Relaxed structures: W2S3Se

In W2S3Se, one S atom in 12 (site 3 of 3) was replaced by P or I. All runs used one cell of 24 atoms, in which the atoms and the lattice relaxed.

P substituting for S (site 3 of 3) in W2S3Se (P3m1), 1 in 12, relaxed in rVV10:
{"group": "P3m1", "cell": {"a": 6.524, "c": 12.49}, "sites": [["P", "1a", 0, 0, 0.875], ["S", "1a", 0, 0, 0.6227], ["S", "1c", "2/3", "1/3", 0.3806], ["S", "3d", 0.0008, 0.5004, 0.8729], ["S", "3d", 0.1668, 0.3335, 0.3809], ["S", "3d", 0.5015, 0.0029, 0.6237], ["Se", "1c", "2/3", "1/3", 0.1175], ["Se", "3d", 0.1663, 0.3325, 0.1172], ["W", "1a", 0, 0, 0.2567], ["W", "1c", "2/3", "1/3", 0.749], ["W", "3d", 0.0003, 0.5001, 0.2565], ["W", "3d", 0.1659, 0.3318, 0.7484]]}

I substituting for S (site 3 of 3) in W2S3Se (P3m1), 1 in 12, relaxed in rVV10:
{"group": "P3m1", "cell": {"a": 6.526, "c": 13.007}, "sites": [["I", "1a", 0, 0, 0.9002], ["S", "1a", 0, 0, 0.6226], ["S", "1c", "2/3", "1/3", 0.3832], ["S", "3d", 0.0001, 0.5001, 0.8589], ["S", "3d", 0.0007, 0.5004, 0.6162], ["S", "3d", 0.1664, 0.3328, 0.3827], ["Se", "1c", "2/3", "1/3", 0.1284], ["Se", "3d", 0.1677, 0.3354, 0.1296], ["W", "1a", 0, 0, 0.2626], ["W", "1c", "2/3", "1/3", 0.7384], ["W", "3d", 0.1709, 0.3418, 0.7374], ["W", "3d", 0.5005, 0.001, 0.2634]]}
